Relaxed structures: Sr2GeSe4

In Sr2GeSe4, every Sr atom was replaced by Ca or Ba. Each began in the structure of Sr2GeSe4, and the atoms and the lattice relaxed within its symmetry.

Sr2GeSe4 (Ama2), relaxed in PBEsol+D3(BJ) (VASP):
{"group": "Ama2", "cell": {"a": 10.059, "b": 10.185, "c": 7.309}, "sites": [["Ge", "4b", 0.25, 0.2777, 0.9659], ["Se", "4b", 0.25, 0.0724, 0.8074], ["Se", "4b", 0.25, 0.4372, 0.7299], ["Se", "8c", 0.0538, 0.288, 0.1461], ["Sr", "4a", 0, 0, 0.0007], ["Sr", "4b", 0.25, 0.1977, 0.4441]]}

Ca2GeSe4 (Ama2), relaxed in PBEsol (our DFT code):
{"group": "Ama2", "cell": {"a": 9.947, "b": 10.162, "c": 7.079}, "sites": [["Ca", "4a", 0, 0, 0.9963], ["Ca", "4b", 0.25, 0.1961, 0.4448], ["Ge", "4b", 0.25, 0.2745, 0.9632], ["Se", "4b", 0.25, 0.0682, 0.8015], ["Se", "4b", 0.25, 0.4375, 0.7237], ["Se", "8c", 0.0555, 0.2757, 0.1552]]}

Ba2GeSe4 (Ama2), relaxed in PBEsol (our DFT code):
{"group": "Ama2", "cell": {"a": 10.564, "b": 10.838, "c": 7.665}, "sites": [["Ba", "4a", 0, 0, 0.0009], ["Ba", "4b", 0.25, 0.1877, 0.4448], ["Ge", "4b", 0.25, 0.2766, 0.9645], ["Se", "4b", 0.25, 0.0818, 0.8203], ["Se", "4b", 0.25, 0.4247, 0.7344], ["Se", "8c", 0.0635, 0.2874, 0.1376]]}

Ba2GeSe4 (Ama2), relaxed in PBEsol+D3(BJ) (VASP):
{"group": "Ama2", "cell": {"a": 10.364, "b": 10.514, "c": 7.611}, "sites": [["Ba", "4a", 0, 0, 0.0024], ["Ba", "4b", 0.25, 0.194, 0.4441], ["Ge", "4b", 0.25, 0.2787, 0.9666], ["Se", "4b", 0.25, 0.0795, 0.8155], ["Se", "4b", 0.25, 0.4305, 0.7354], ["Se", "8c", 0.0584, 0.2934, 0.138]]}

Ca2GeSe4 (Ama2), held on the lattice of Sr2GeSe4, relaxed in r2SCAN (our DFT code):
{"group": "Ama2", "cell": {"a": 10.361, "b": 10.665, "c": 7.46}, "sites": [["Ca", "4a", 0, 0, 0.0053], ["Ca", "4b", 0.25, 0.1816, 0.4413], ["Ge", "4b", 0.25, 0.2614, 0.9586], ["Se", "4b", 0.25, 0.0659, 0.8021], ["Se", "4b", 0.25, 0.4237, 0.7374], ["Se", "8c", 0.0663, 0.2592, 0.1477]]}

Ca2GeSe4 (Ama2), held on the lattice of Sr2GeSe4, relaxed in PBEsol (our DFT code):
{"group": "Ama2", "cell": {"a": 10.244, "b": 10.462, "c": 7.363}, "sites": [["Ca", "4a", 0, 0, 0.0024], ["Ca", "4b", 0.25, 0.187, 0.4436], ["Ge", "4b", 0.25, 0.2648, 0.9599], ["Se", "4b", 0.25, 0.064, 0.8029], ["Se", "4b", 0.25, 0.4263, 0.7288], ["Se", "8c", 0.063, 0.2631, 0.1512]]}
